Relaxed structures from a DFT study of interstitial Ti in Si (Fd-3m)

They can include metastable forms, forms that only their symmetry keeps from distorting, and reference structures, such as a clean host or a free molecule. Many lattices were held, and may come from another functional.

A supercell with the defect (64 Si and 1 Ti atoms, charge +1, net moment 3 μB), relaxed in r2SCAN:
65
Lattice="0 0 10.8796 0 -10.8796 0 10.8796 0 0" pbc="T T T"
Si 0.746 -10.265 0.744
Si 6.116 -10.21 0.689
Si 3.405 -7.47 0.689
Si 8.775 -7.415 0.744
Si 0.691 -4.756 0.689
Si 6.109 -4.749 0.668
Si 3.412 -2.052 0.668
Si 8.83 -2.045 0.689
Si 4.759 -8.838 2.038
Si 2.043 -6.114 2.045
Si 4.759 -3.399 2.044
Si 10.198 -3.399 2.039
Si 7.474 -0.683 2.044
Si 10.199 -8.839 2.085
Si 7.432 -6.072 2.087
Si 2.085 -0.725 2.087
Si 3.412 -10.189 3.41
Si 8.83 -10.21 3.403
Si 0.691 -7.47 3.403
Si 6.109 -7.491 3.41
Si 3.401 -4.76 3.399
Si 8.851 -4.749 3.41
Si 0.67 -2.052 3.41
Si 6.12 -2.041 3.399
Si 2.037 -8.838 4.76
Si 7.48 -8.839 4.76
Si 4.759 -6.115 4.76
Si 10.198 -6.121 4.76
Si 2.043 -3.399 4.76
Si 7.475 -3.399 4.76
Si 4.759 -0.683 4.76
Si 10.198 -0.677 4.76
Si 0.691 -10.21 6.114
Si 6.109 -10.189 6.107
Si 3.412 -7.491 6.107
Si 8.83 -7.47 6.114
Si 6.12 -4.76 6.118
Si 0.67 -4.749 6.107
Si 8.851 -2.052 6.107
Si 3.401 -2.041 6.118
Si 10.198 -8.839 7.436
Si 2.085 -6.072 7.434
Si 7.432 -0.725 7.434
Si 4.759 -8.839 7.482
Si 7.474 -6.115 7.476
Si 4.759 -3.399 7.476
Si 10.198 -3.399 7.482
Si 2.043 -0.683 7.476
Si 8.775 -10.265 8.773
Si 3.405 -10.21 8.828
Si 6.116 -7.47 8.828
Si 0.746 -7.415 8.773
Si 8.83 -4.756 8.828
Si 3.412 -4.749 8.85
Si 6.109 -2.052 8.849
Si 0.691 -2.045 8.828
Si 2.083 -8.839 10.2
Si 7.434 -8.838 10.2
Ti 10.199 -8.839 10.199
Si 4.759 -6.121 10.2
Si 10.198 -6.074 10.2
Si 2.037 -3.399 10.2
Si 7.48 -3.399 10.2
Si 4.759 -0.677 10.2
Si 10.199 -0.723 10.2

A supercell with the defect (216 Si and 1 Ti atoms, charge +1, net moment 3 μB), relaxed in r2SCAN:
217
Lattice="0 0 16.3194 0 -16.3194 0 16.3194 0 0" pbc="T T T"
Si 0.746 -15.705 0.746
Si 11.551 -15.652 0.692
Si 6.122 -15.64 0.68
Si 3.409 -12.907 0.693
Si 8.837 -12.919 0.68
Si 14.214 -12.854 0.745
Si 0.692 -10.191 0.692
Si 6.123 -10.196 0.682
Si 11.543 -10.183 0.668
Si 3.404 -7.477 0.682
Si 8.837 -7.477 0.679
Si 14.279 -7.477 0.68
Si 0.68 -4.763 0.68
Si 6.123 -4.763 0.678
Si 11.556 -4.763 0.682
Si 3.417 -2.057 0.667
Si 8.837 -2.043 0.682
Si 14.267 -2.049 0.692
Si 4.767 -14.277 2.042
Si 10.192 -14.281 2.041
Si 2.046 -11.552 2.047
Si 7.48 -11.558 2.042
Si 4.761 -8.837 2.041
Si 10.192 -8.832 2.044
Si 15.64 -8.832 2.041
Si 2.041 -6.119 2.041
Si 7.479 -6.119 2.042
Si 12.918 -6.12 2.041
Si 4.767 -3.407 2.043
Si 10.197 -3.401 2.041
Si 15.637 -3.408 2.042
Si 7.479 -0.681 2.041
Si 12.912 -0.686 2.047
Si 15.639 -14.279 2.087
Si 12.87 -11.51 2.09
Si 2.09 -0.73 2.089
Si 14.268 -15.652 3.408
Si 3.416 -15.628 3.415
Si 8.837 -15.642 3.403
Si 0.692 -12.908 3.408
Si 6.123 -12.917 3.403
Si 11.543 -12.931 3.416
Si 3.405 -10.195 3.405
Si 8.838 -10.199 3.401
Si 14.291 -10.183 3.416
Si 0.682 -7.477 3.403
Si 6.121 -7.479 3.401
Si 11.558 -7.478 3.401
Si 3.401 -4.762 3.4
Si 8.839 -4.761 3.4
Si 14.277 -4.763 3.403
Si 0.668 -2.056 3.415
Si 6.122 -2.041 3.4
Si 11.555 -2.045 3.404
Si 2.041 -14.277 4.768
Si 7.479 -14.279 4.762
Si 12.918 -14.28 4.768
Si 4.761 -11.558 4.762
Si 10.192 -11.555 4.767
Si 15.64 -11.558 4.768
Si 2.04 -8.837 4.762
Si 7.479 -8.838 4.761
Si 12.915 -8.832 4.767
Si 4.761 -6.12 4.761
Si 10.198 -6.119 4.761
Si 15.639 -6.119 4.762
Si 2.043 -3.406 4.767
Si 7.48 -3.401 4.761
Si 12.918 -3.401 4.762
Si 4.766 -0.683 4.767
Si 10.197 -0.68 4.762
Si 15.637 -0.681 4.767
Si 0.68 -15.64 6.121
Si 6.123 -15.639 6.122
Si 11.557 -15.642 6.123
Si 3.404 -12.918 6.122
Si 8.837 -12.921 6.123
Si 14.279 -12.919 6.122
Si 0.682 -10.197 6.123
Si 6.121 -10.199 6.12
Si 11.558 -10.199 6.122
Si 3.401 -7.479 6.12
Si 8.839 -7.479 6.12
Si 14.28 -7.477 6.123
Si 0.68 -4.763 6.122
Si 6.12 -4.76 6.12
Si 11.559 -4.761 6.12
Si 3.401 -2.041 6.121
Si 8.839 -2.041 6.12
Si 14.278 -2.043 6.122
Si 4.762 -14.279 7.48
Si 10.197 -14.279 7.48
Si 15.639 -14.279 7.48
Si 2.041 -11.558 7.48
Si 7.479 -11.557 7.48
Si 12.918 -11.558 7.479
Si 4.761 -8.838 7.479
Si 10.198 -8.838 7.481
Si 15.639 -8.837 7.48
Si 2.041 -6.119 7.48
Si 7.479 -6.119 7.48
Si 12.917 -6.119 7.48
Si 4.761 -3.401 7.48
Si 10.198 -3.401 7.479
Si 15.639 -3.402 7.48
Si 2.041 -0.681 7.479
Si 7.479 -0.681 7.48
Si 12.918 -0.681 7.48
Si 3.403 -15.642 8.836
Si 8.837 -15.639 8.836
Si 14.279 -15.64 8.837
Si 0.68 -12.92 8.837
Si 6.123 -12.921 8.836
Si 11.556 -12.917 8.836
Si 3.401 -10.199 8.837
Si 8.839 -10.199 8.839
Si 14.277 -10.196 8.836
Si 0.68 -7.477 8.836
Si 6.12 -7.48 8.839
Si 11.559 -7.479 8.839
Si 3.401 -4.761 8.838
Si 8.84 -4.76 8.839
Si 14.281 -4.763 8.836
Si 0.683 -2.043 8.836
Si 6.121 -2.041 8.838
Si 11.559 -2.041 8.837
Si 2.041 -14.281 10.192
Si 7.48 -14.279 10.198
Si 12.918 -14.277 10.192
Si 4.767 -11.556 10.192
Si 10.197 -11.558 10.198
Si 15.637 -11.558 10.192
Si 2.043 -8.833 10.193
Si 7.48 -8.838 10.199
Si 12.918 -8.838 10.198
Si 4.761 -6.119 10.198
Si 10.198 -6.12 10.199
Si 15.639 -6.12 10.198
Si 2.041 -3.402 10.198
Si 7.479 -3.401 10.198
Si 12.916 -3.407 10.192
Si 4.761 -0.681 10.198
Si 10.193 -0.683 10.193
Si 15.641 -0.681 10.192
Si 11.544 -15.628 11.543
Si 3.417 -12.932 11.542
Si 0.668 -10.184 11.543
Si 14.292 -2.057 11.542
Si 0.691 -15.651 11.551
Si 6.123 -15.642 11.556
Si 8.837 -12.918 11.556
Si 14.267 -12.907 11.55
Si 6.122 -10.199 11.558
Si 11.555 -10.195 11.555
Si 3.401 -7.478 11.558
Si 8.839 -7.479 11.558
Si 14.278 -7.477 11.556
Si 0.683 -4.764 11.556
Si 6.121 -4.761 11.558
Si 11.559 -4.762 11.558
Si 3.405 -2.045 11.554
Si 8.838 -2.041 11.558
Si 4.768 -14.281 12.918
Si 10.192 -14.277 12.918
Si 15.637 -14.277 12.872
Si 7.479 -11.558 12.918
Si 12.912 -11.553 12.914
Si 2.09 -11.511 12.869
Si 4.766 -8.833 12.916
Si 10.197 -8.838 12.919
Si 15.637 -8.832 12.918
Si 2.041 -6.121 12.918
Si 7.479 -6.12 12.918
Si 12.918 -6.119 12.918
Si 4.762 -3.402 12.919
Si 10.192 -3.407 12.916
Si 15.641 -3.408 12.918
Si 2.045 -0.686 12.914
Si 7.481 -0.681 12.918
Si 12.871 -0.73 12.869
Si 14.213 -15.705 14.213
Si 0.746 -12.853 14.213
Si 3.408 -15.651 14.268
Si 8.838 -15.64 14.279
Si 6.122 -12.919 14.279
Si 11.551 -12.908 14.267
Si 3.416 -10.184 14.291
Si 8.837 -10.197 14.277
Si 14.268 -10.191 14.267
Si 0.68 -7.478 14.279
Si 6.123 -7.477 14.28
Si 11.557 -7.477 14.277
Si 3.403 -4.763 14.276
Si 8.837 -4.763 14.28
Si 14.279 -4.763 14.279
Si 11.544 -2.056 14.291
Si 0.691 -2.048 14.268
Si 6.123 -2.043 14.276
Si 2.087 -14.277 15.642
Si 7.48 -14.279 15.64
Si 12.872 -14.279 15.64
Ti 15.638 -14.278 15.64
Si 4.767 -11.558 15.642
Si 10.192 -11.558 15.638
Si 15.639 -11.512 15.64
Si 2.041 -8.832 15.642
Si 7.479 -8.837 15.64
Si 12.918 -8.832 15.638
Si 4.762 -6.12 15.64
Si 10.197 -6.119 15.64
Si 15.639 -6.12 15.64
Si 2.041 -3.408 15.638
Si 7.48 -3.401 15.64
Si 12.918 -3.408 15.642
Si 4.768 -0.681 15.638
Si 10.192 -0.681 15.641
Si 15.637 -0.727 15.642

A supercell with the defect (64 Si and 1 Ti atoms, charge +1, net moment 3 μB), relaxed in HSE06 with r2SCAN's correction to the forces for the k-mesh:
65
Lattice="0 0 10.8634 0 -10.8634 0 10.8634 0 0" pbc="T T T"
Si 0.746 -10.252 0.742
Si 6.108 -10.195 0.687
Si 3.4 -7.46 0.687
Si 8.759 -7.401 0.745
Si 0.69 -4.75 0.687
Si 6.099 -4.742 0.667
Si 3.406 -2.048 0.668
Si 8.818 -2.042 0.687
Si 4.752 -8.826 2.035
Si 2.04 -6.106 2.041
Si 4.751 -3.393 2.041
Si 10.184 -3.394 2.035
Si 7.464 -0.682 2.041
Si 10.183 -8.825 2.079
Si 7.418 -6.06 2.087
Si 2.083 -0.724 2.087
Si 3.407 -10.174 3.406
Si 8.817 -10.195 3.397
Si 0.69 -7.459 3.397
Si 6.099 -7.48 3.405
Si 3.396 -4.753 3.394
Si 8.838 -4.741 3.405
Si 0.668 -2.049 3.406
Si 6.111 -2.038 3.394
Si 2.033 -8.825 4.754
Si 7.47 -8.826 4.753
Si 4.751 -6.106 4.754
Si 10.184 -6.112 4.753
Si 2.039 -3.394 4.753
Si 7.463 -3.393 4.754
Si 4.751 -0.681 4.753
Si 10.183 -0.675 4.754
Si 0.69 -10.196 6.105
Si 6.099 -10.174 6.098
Si 3.406 -7.479 6.099
Si 8.818 -7.46 6.105
Si 6.111 -4.753 6.109
Si 0.668 -4.741 6.098
Si 3.396 -2.039 6.108
Si 8.837 -2.048 6.099
Si 10.185 -8.827 7.427
Si 2.083 -6.06 7.422
Si 7.418 -0.725 7.422
Si 4.751 -8.825 7.472
Si 7.464 -6.106 7.465
Si 4.752 -3.394 7.466
Si 10.183 -3.393 7.472
Si 2.04 -0.682 7.465
Si 8.763 -10.252 8.758
Si 3.399 -10.196 8.815
Si 6.108 -7.46 8.815
Si 0.746 -7.405 8.759
Si 3.407 -4.741 8.837
Si 8.817 -4.75 8.815
Si 0.69 -2.042 8.815
Si 6.099 -2.049 8.837
Si 2.078 -8.827 10.184
Si 7.425 -8.825 10.185
Ti 10.183 -8.825 10.185
Si 4.752 -6.112 10.185
Si 10.183 -6.067 10.185
Si 2.033 -3.393 10.185
Si 7.47 -3.394 10.185
Si 4.751 -0.675 10.185
Si 10.185 -0.72 10.184

A supercell with the defect (64 Si and 1 Ti atoms, charge +1, net moment 3 μB), relaxed in PBEsol with r2SCAN's correction to the forces for the k-mesh:
65
Lattice="0 0 10.8716 0 -10.8716 0 10.8716 0 0" pbc="T T T"
Si 0.747 -10.259 0.75
Si 6.116 -10.203 0.688
Si 3.397 -7.464 0.689
Si 8.77 -7.411 0.742
Si 0.69 -4.757 0.688
Si 6.105 -4.746 0.663
Si 3.413 -2.054 0.661
Si 8.823 -2.038 0.689
Si 4.755 -8.831 2.033
Si 2.042 -6.108 2.045
Si 4.756 -3.397 2.043
Si 10.19 -3.396 2.033
Si 7.467 -0.683 2.045
Si 10.193 -8.834 2.074
Si 7.424 -6.065 2.088
Si 2.091 -0.732 2.086
Si 3.409 -10.179 3.407
Si 8.824 -10.202 3.396
Si 0.69 -7.465 3.396
Si 6.105 -7.49 3.407
Si 3.399 -4.755 3.398
Si 8.849 -4.746 3.407
Si 0.667 -2.05 3.407
Si 6.114 -2.04 3.397
Si 2.031 -8.832 4.756
Si 7.479 -8.831 4.757
Si 4.756 -6.109 4.756
Si 10.19 -6.12 4.757
Si 2.042 -3.395 4.758
Si 7.468 -3.397 4.756
Si 4.754 -0.683 4.758
Si 10.191 -0.672 4.756
Si 0.686 -10.199 6.116
Si 6.105 -10.179 6.103
Si 3.413 -7.492 6.099
Si 8.823 -7.464 6.115
Si 6.114 -4.756 6.113
Si 0.667 -4.746 6.103
Si 8.851 -2.054 6.099
Si 3.396 -2.037 6.116
Si 10.187 -8.828 7.444
Si 2.091 -6.067 7.421
Si 7.425 -0.732 7.421
Si 4.756 -8.832 7.481
Si 7.467 -6.108 7.47
Si 4.754 -3.395 7.47
Si 10.191 -3.397 7.481
Si 2.039 -0.68 7.473
Si 8.762 -10.259 8.765
Si 3.396 -10.199 8.825
Si 6.116 -7.466 8.822
Si 0.747 -7.403 8.765
Si 8.824 -4.757 8.822
Si 3.409 -4.746 8.845
Si 6.105 -2.05 8.845
Si 0.686 -2.037 8.825
Si 2.068 -8.828 10.197
Si 7.438 -8.834 10.191
Ti 10.195 -8.836 10.188
Si 4.755 -6.12 10.193
Si 10.193 -6.079 10.191
Si 2.031 -3.397 10.192
Si 7.479 -3.396 10.193
Si 4.756 -0.672 10.192
Si 10.187 -0.709 10.197
